Trigonal HfFeNO from first principles

This crystal was modelled from HfTiNO (R3m; itself made from TiN by substitution) by replacing Ti by Cr, then replacing Cr by Fe.

PBEsol: plane-wave DFT (VASP), gave the structure
MACE-MPA-0: machine-learned potential, relaxed for itself

Computing times, on virtual CPUs of a shared server
Method | k-points | One run
PBEsol (VASP) | 13×13×13 | 3 min on 4 CPUs
rSCAN (VASP) | 13×13×13 | 14 min on 4 CPUs
MACE-MPA-0 | n/a | under 1 s on 1 CPU
One run is the wall time to compute the 4-atom cell from scratch, at fixed geometry with those k-points, plus any analysis of its bands, orbitals and charges, which differs between methods.

The Fermi velocity is from interpolated bands, which at times puts it 10 to 20% too low. The density of states is a broadened average over interpolated bands, and can be 20% or more from the value at the Fermi level itself. Bulk HfFeNO was computed with parallel spins. At its relaxed geometry under PBEsol, one antiparallel start ends about 35 meV per magnetic atom higher, and no other order was tried.

The crystal is trigonal (R3m). Its primitive cell in extended XYZ format, in Å:
4
Lattice="-3.1813 0 0 1.5906 -2.7551 0 1.5906 0.9184 4.9344" pbc="T T T"
N 0 0 3.714
O 0 -1.837 1.396
Fe 0 -1.837 4.639
Hf 1.591 -0.918 2.587

At 0 K, MACE-MPA-0 finds almost no stiffness against one strain.

Property | Method and value
Formation energy (eV/atom) | PBEsol gives −1.543
Spin moment per atom (μB) | PBEsol gives 0.75
Volume per atom (Å³) | PBEsol gives 10.81, MACE-MPA-0 gives 11.80
Density of states at E_F (states/eV per atom) | PBEsol gives 0.51
Mean Fermi velocity (10⁵ m/s) | PBEsol gives 1.9

It has no band gap in PBEsol, and the states at the Fermi level are mainly Fe d.